Relaxed structures: PbFCl

In PbFCl, every Cl atom was replaced by Br or I. Each began in the structure of PbFCl, and the atoms and the lattice relaxed within its symmetry.

PbFBr (P4/nmm), relaxed in PBE (VASP):
{"group": "P4/nmm", "origin": 2, "cell": {"a": 4.17, "c": 8.183}, "sites": [["Br", "2c", 0.25, 0.25, 0.3419], ["F", "2a", 0.25, 0.75, 0], ["Pb", "2c", 0.25, 0.25, 0.8156]]}

PbFI (P4/nmm), relaxed in PBE (VASP):
{"group": "P4/nmm", "origin": 2, "cell": {"a": 4.225, "c": 9.975}, "sites": [["F", "2a", 0.25, 0.75, 0], ["I", "2c", 0.25, 0.25, 0.3125], ["Pb", "2c", 0.25, 0.25, 0.8508]]}

PbFBr (P4/nmm), held on the lattice of PbFCl, relaxed in PBEsol (Quantum ESPRESSO):
{"group": "P4/nmm", "origin": 2, "cell": {"a": 4.063, "c": 7.186}, "sites": [["Br", "2c", 0.25, 0.25, 0.3573], ["F", "2a", 0.25, 0.75, 0], ["Pb", "2c", 0.25, 0.25, 0.7995]]}
